Orthorhombic Ta2Ni3Rh from first principles

This crystal was built from TaPd2 (Immm) by replacing Pd by Rh, then replacing 75% of the Rh by Ni in an ordered pattern.

How was it computed?
Structure relaxed by PBEsol in our DFT code. Relaxed separately: the hybrid HSE06 (our DFT code), the machine-learned potential MACE-MPA-0 and r2SCAN (VASP).

Computing times, on virtual CPUs of a shared AMD EPYC server
Method | k-points | One run
PBEsol (our DFT code) | 10×9×10 | 1.9 min on 1 CPU
r2SCAN (VASP) | 10×9×10 | not given
HISS (our DFT code) | 8×7×8 | 64 s on 6 CPUs
HSE06 (our DFT code) | 8×7×8 | 62 s on 6 CPUs
RPA@r2SCAN (VASP) | n/a | not given
MACE-MPA-0 | n/a | under 1 s on 1 CPU
One run is the wall time to compute the 6-atom cell from scratch, at fixed geometry with those k-points, plus any analysis of its bands, orbitals and charges, which differs between methods. The RPA's time for a cell covers about twenty starts of its program, on the primitive cell and several k-meshes, which count as one run.

The cell's proportions changed by 34% as it relaxed. The properties listed below are for a state with no moment on Ni. HSE06 tends to make a metal's bands too wide and its moments too large, so a GGA is often nearer to measurement. The density of states is a broadened average over interpolated bands, and can be 20% or more from the value at the Fermi level itself.

What does the calculation predict?
Formation energy (eV/atom): PBEsol gives −0.369, HSE06 gives −0.412, MACE-MPA-0 gives −0.352, r2SCAN gives −0.359
Volume per atom (Å³): PBEsol gives 13.40, HSE06 gives 13.51, MACE-MPA-0 gives 13.90, r2SCAN gives 13.60
Density of states within 0.4 eV of E_F (states/eV per atom): PBEsol gives 0.58, HSE06 gives 0.32, r2SCAN gives 0.51

It has no band gap in PBEsol, and the states at the Fermi level are mainly Ni d and Ta d. It has none in HISS or HSE06 either.

What is known of its stability?
At 0 K, HSE06 finds no imaginary vibration at the zone centre, though MACE-MPA-0 finds it unstable, with imaginary vibration at the zone centre (down to 53i cm⁻¹). The RPA's numerical error is about 5 meV per atom in a crystal with a clear gap and 15 in one without, or at times three times that, so it doesn't resolve smaller differences. Its formation energies count from magnetic elements whose own energies can be 0.1 to 0.2 eV per atom off. In RPA@r2SCAN (VASP), at the PBEsol geometry and so with some strain energy, this crystal's formation energy from the elements is −0.334 eV/atom.

Where are the atoms?
data_Ta2Ni3Rh
_symmetry_space_group_name_H-M 'Amm2'
_symmetry_Int_Tables_number 38
_cell_length_a 4.473
_cell_length_b 4.487
_cell_length_c 8.015
_cell_angle_alpha 90
_cell_angle_beta 90
_cell_angle_gamma 90
loop_
_atom_site_label
_atom_site_fract_x
_atom_site_fract_y
_atom_site_fract_z
Ni1 0.5 0 0.8416
Ni2 0 0 0.3322
Rh1 0 0 0.6631
Ni3 0.5 0 0.1671
Ta1 0 0 0.9994
Ta2 0.5 0 0.4967